Crystal record: HfZn3 (I4/mmm)

This crystal was derived from HfAl3 (I4/mmm) by replacing Al by Zn.

The geometry is from r2SCAN (VASP, 500 eV cutoff) under symmetry constraints. Values from the machine-learned potential MACE-MPA-0 follow a separate relaxation.

Computing times, on virtual CPUs of a shared server
Method | k-points | One run
r2SCAN (VASP) | 9×9×9 | not given
r2SCAN (GPAW) | 9×9×9 | 8.1 min on 8 CPUs
TPSS (VASP) | 9×9×9 | not given
MACE-MPA-0 | n/a | under 1 s on 1 CPU
One run is the wall time to compute the 8-atom cell from scratch, at fixed geometry with those k-points, plus any analysis of its bands, orbitals and charges, which differs between methods.

The density of states is a broadened average over interpolated bands, and can be 20% or more from the value at the Fermi level itself.

Tetragonal, I4/mmm (No. 139), with a = 4.119 Å, c = 14.996 Å
Zn 4e (0, 0, 0.3644), 4c (0, 1/2, 0), 4d (0, 1/2, 1/4)
Hf 4e (0, 0, 0.1247)

At 0 K, MACE-MPA-0 finds a vibration that is very soft or unstable.

Property | r2SCAN | MACE-MPA-0
Formation energy (eV/atom) | −0.170 | −0.142
Volume per atom (Å³) | 15.90 | 16.47
Bulk modulus (GPa) | n/a | 103
Density of states at E_F (states/eV per atom) | 0.30 | n/a

It has no band gap in r2SCAN, and the states at the Fermi level are mainly Hf d and Zn p.